Relaxed structures: HfCo2Ga

In HfCo2Ga, one Co atom in 16 was replaced by Al or Au. All runs used one cell of 32 atoms, in which the atoms and the lattice relaxed.

HfCo2Ga (P4/mmm), relaxed in r2SCAN:
{"group": "P4/mmm", "cell": {"a": 4.027, "c": 3.303}, "sites": [["Co", "2e", 0, 0.5, 0.5], ["Ga", "1c", 0.5, 0.5, 0], ["Hf", "1a", 0, 0, 0]]}

HfCo2Ga (P4/mmm), relaxed in PBEsol:
{"group": "P4/mmm", "cell": {"a": 4.017, "c": 3.277}, "sites": [["Co", "2e", 0, 0.5, 0.5], ["Ga", "1c", 0.5, 0.5, 0], ["Hf", "1a", 0, 0, 0]]}

Al substituting for Co in HfCo2Ga (P4/mmm), 1 in 16, relaxed in r2SCAN:
{"group": "Immm", "cell": {"a": 8.031, "b": 8.106, "c": 13.385}, "sites": [["Al", "2d", 0, 0.5, 0], ["Co", "2a", 0, 0, 0], ["Co", "2b", 0, 0.5, 0.5], ["Co", "2c", 0, 0, 0.5], ["Co", "4i", 0, 0, 0.2522], ["Co", "4j", 0, 0.5, 0.2504], ["Co", "8k", 0.25, 0.25, 0.25], ["Co", "8n", 0.2462, 0.2494, 0], ["Ga", "8m", 0.2472, 0.5, 0.3764], ["Ga", "8m", 0.2485, 0, 0.369], ["Hf", "8l", 0, 0.2421, 0.1291], ["Hf", "8l", 0, 0.2503, 0.3769]]}

Al substituting for Co in HfCo2Ga (P4/mmm), 1 in 16, relaxed in PBEsol:
{"group": "Immm", "cell": {"a": 8.013, "b": 8.095, "c": 13.269}, "sites": [["Al", "2a", 0, 0, 0], ["Co", "2b", 0, 0.5, 0.5], ["Co", "2c", 0, 0, 0.5], ["Co", "2d", 0, 0.5, 0], ["Co", "4i", 0, 0, 0.2506], ["Co", "4j", 0, 0.5, 0.2519], ["Co", "8k", 0.25, 0.25, 0.25], ["Co", "8n", 0.246, 0.2509, 0], ["Ga", "8m", 0.2473, 0, 0.3763], ["Ga", "8m", 0.2483, 0.5, 0.3691], ["Hf", "8l", 0, 0.2497, 0.377], ["Hf", "8l", 0, 0.2579, 0.1293]]}

Au substituting for Co in HfCo2Ga (P4/mmm), 1 in 16, relaxed in r2SCAN:
{"group": "Immm", "cell": {"a": 8.021, "b": 8.088, "c": 13.54}, "sites": [["Au", "2a", 0, 0, 0], ["Co", "2b", 0, 0.5, 0.5], ["Co", "2c", 0, 0, 0.5], ["Co", "2d", 0, 0.5, 0], ["Co", "4i", 0, 0, 0.2542], ["Co", "4j", 0, 0.5, 0.251], ["Co", "8k", 0.25, 0.25, 0.25], ["Co", "8n", 0.2484, 0.25, 0], ["Ga", "8m", 0.2469, 0, 0.3784], ["Ga", "8m", 0.2476, 0.5, 0.3646], ["Hf", "8l", 0, 0.2516, 0.3773], ["Hf", "8l", 0, 0.2592, 0.1307]]}

Au substituting for Co in HfCo2Ga (P4/mmm), 1 in 16, relaxed in PBEsol:
{"group": "Immm", "cell": {"a": 8.013, "b": 8.086, "c": 13.377}, "sites": [["Au", "2d", 0, 0.5, 0], ["Co", "2a", 0, 0, 0], ["Co", "2b", 0, 0.5, 0.5], ["Co", "2c", 0, 0, 0.5], ["Co", "4i", 0, 0, 0.2514], ["Co", "4j", 0, 0.5, 0.2537], ["Co", "8k", 0.25, 0.25, 0.25], ["Co", "8n", 0.248, 0.2497, 0], ["Ga", "8m", 0.2469, 0.5, 0.3778], ["Ga", "8m", 0.2473, 0, 0.3659], ["Hf", "8l", 0, 0.2404, 0.1307], ["Hf", "8l", 0, 0.2491, 0.3772]]}
